Relaxed structures: AlAsO4

In AlAsO4, a fraction x of the As atoms was replaced by P. Every composition used one cell of 18 atoms with 3 of these sites, and the atoms and the lattice relaxed.

Al3As2PO12 (C2), relaxed in PBE (VASP):
{"group": "C2", "cell": {"a": 8.8, "b": 5.154, "c": 11.356, "beta": 90.34}, "sites": [["Al", "2a", 0, 0.4592, 0], ["Al", "4c", 0.2357, 0.7688, 0.6625], ["As", "4c", 0.2307, 0.7652, 0.1686], ["O", "4c", 0.0591, 0.6494, 0.1216], ["O", "4c", 0.0713, 0.6446, 0.5958], ["O", "4c", 0.1216, 0.295, 0.4445], ["O", "4c", 0.1488, 0.2608, 0.9486], ["O", "4c", 0.1967, 0.0801, 0.7199], ["O", "4c", 0.2018, 0.0715, 0.2197], ["P", "2b", 0, 0.4701, 0.5]]}

Al3AsP2O12 (C2), relaxed in PBE (VASP):
{"group": "C2", "cell": {"a": 8.871, "b": 5.061, "c": 11.258, "beta": 90.18}, "sites": [["Al", "2b", 0, 0.5242, 0.5], ["Al", "4c", 0.2326, 0.2364, 0.8292], ["As", "2a", 0, 0.5338, 0], ["O", "4c", 0.0564, 0.3405, 0.8843], ["O", "4c", 0.091, 0.3259, 0.3944], ["O", "4c", 0.1348, 0.7211, 0.5718], ["O", "4c", 0.1419, 0.7336, 0.0487], ["O", "4c", 0.2087, 0.957, 0.2821], ["O", "4c", 0.2153, 0.9237, 0.7645], ["P", "4c", 0.2375, 0.2327, 0.3353]]}

AlPO4 (P3121), relaxed in PBE (VASP):
{"group": "P3_121", "cell": {"a": 5.061, "c": 11.17}, "sites": [["Al", "3a", 0, 0.4737, "2/3"], ["O", "6c", 0.1388, 0.7212, 0.2645], ["O", "6c", 0.1723, 0.7547, 0.7776], ["P", "3b", 0, 0.4742, "1/6"]]}
